Relaxed structures: PbSnSTe

A uniaxial stress strained PbSnSTe along [001]. Positive strain is tensile. Indices refer to the conventional cell of the ordered crystal (Pmmn). The atoms and the rest of the lattice relaxed, so that the only stress is the imposed one.

PbSnSTe (Pmmn), -1.2% uniaxial strain along [001], relaxed in PBE (VASP):
{"group": "Pmmn", "origin": 2, "cell": {"a": 4.395, "b": 6.251, "c": 8.667}, "sites": [["Pb", "2b", 0.25, 0.75, 0.8885], ["S", "2a", 0.25, 0.25, 0.8698], ["Sn", "2b", 0.25, 0.75, 0.3484], ["Te", "2a", 0.25, 0.25, 0.3815]]}

PbSnSTe (Pmmn), +1.2% uniaxial strain along [001], relaxed in PBE (VASP):
{"group": "Pmmn", "origin": 2, "cell": {"a": 4.334, "b": 6.245, "c": 8.878}, "sites": [["Pb", "2b", 0.25, 0.75, 0.8851], ["S", "2a", 0.25, 0.25, 0.8682], ["Sn", "2b", 0.25, 0.75, 0.3457], ["Te", "2a", 0.25, 0.25, 0.3807]]}

PbSnSTe (Pmmn), +2.4% uniaxial strain along [001], relaxed in PBE (VASP) (doubtful):
{"group": "Pmmn", "origin": 2, "cell": {"a": 4.308, "b": 6.244, "c": 8.983}, "sites": [["Pb", "2b", 0.25, 0.75, 0.882], ["S", "2a", 0.25, 0.25, 0.8665], ["Sn", "2b", 0.25, 0.75, 0.343], ["Te", "2a", 0.25, 0.25, 0.3795]]}

PbSnSTe (Pmmn), +2.4% uniaxial strain along [001], relaxed in r2SCAN (VASP):
{"group": "Pmmn", "origin": 2, "cell": {"a": 4.299, "b": 6.23, "c": 8.938}, "sites": [["Pb", "2b", 0.25, 0.75, 0.8784], ["S", "2a", 0.25, 0.25, 0.8611], ["Sn", "2b", 0.25, 0.75, 0.3408], ["Te", "2a", 0.25, 0.25, 0.375]]}

PbSnSTe (Pmmn), +2.4% uniaxial strain along [001], other dimensions held, relaxed in PBE (VASP) (doubtful):
{"group": "Pmmn", "origin": 2, "cell": {"a": 4.361, "b": 6.247, "c": 8.983}, "sites": [["Pb", "2b", 0.25, 0.75, 0.8801], ["S", "2a", 0.25, 0.25, 0.8655], ["Sn", "2b", 0.25, 0.75, 0.341], ["Te", "2a", 0.25, 0.25, 0.3789]]}
